Computed properties of In2AlGaS3Se (Pm)

In2AlGaS3Se was modelled from In2Ga2S3Se (Pm; itself made from InS by substitution) by replacing 50% of the Ga by Al in an ordered pattern.

Structure relaxed by PBEsol in the program VASP. Also run on that structure: the hybrid HSE06@PBE (GPAW).

Computing times, on virtual CPUs of a shared server
Method | k-points | One run
PBEsol (VASP) | 6×7×3 | not given
HSE06@PBE (GPAW) | 4×4×2 | 2.9 min on 2 CPUs
One run is the wall time to compute the 8-atom cell from scratch, at fixed geometry with those k-points, plus any analysis of its bands, orbitals and charges, which differs between methods.

The HSE06@PBE k-mesh misses a band edge, which was reached by a step of 0.25 eV along the PBEsol bands. The formation energy's elemental references include the S8 molecule. In PBEsol, the valence edge lies off the points of symmetry and was only roughly located, which at times puts the hole mass 10% or more off.

The crystal is monoclinic (Pm). Its primitive cell in fractional coordinates:
a, b, c = 4.46, 3.817, 10.316 Å; α, β, γ = 90°, 89.84°, 90°
S 0.4468 0.5 0.162
S 0.0183 0 0.6492
S 0.9411 0 0.3431
Al 0.6403 0.5 0.3665
Ga 0.1322 0 0.1305
Se 0.5092 0.5 0.8549
In 0.3918 0.5 0.6031
In 0.9203 0 0.8907

Band gap (eV): PBEsol gives 1.14, HSE06@PBE gives 1.90
Formation energy (eV/atom): PBEsol gives −0.588
Volume per atom (Å³): PBEsol gives 21.95
Mean static permittivity: PBEsol gives 17.8
Bulk modulus (GPa): PBEsol gives 34
Harmonic-mean electron mass (m_e): PBEsol gives 0.370
Harmonic-mean hole mass (m_e): PBEsol gives 0.50

In PBEsol the gap is indirect; the valence edge is mainly S p and Se p; the conduction edge is mainly In s, Ga s and S p. LAK in the program VASP has no result, as its relaxation didn't settle in 14 steps. The machine-learned potential PET-OMat-S has no result, as it relaxes the crystal to another structure.

At 0 K, PBEsol finds no imaginary vibration at the zone centre.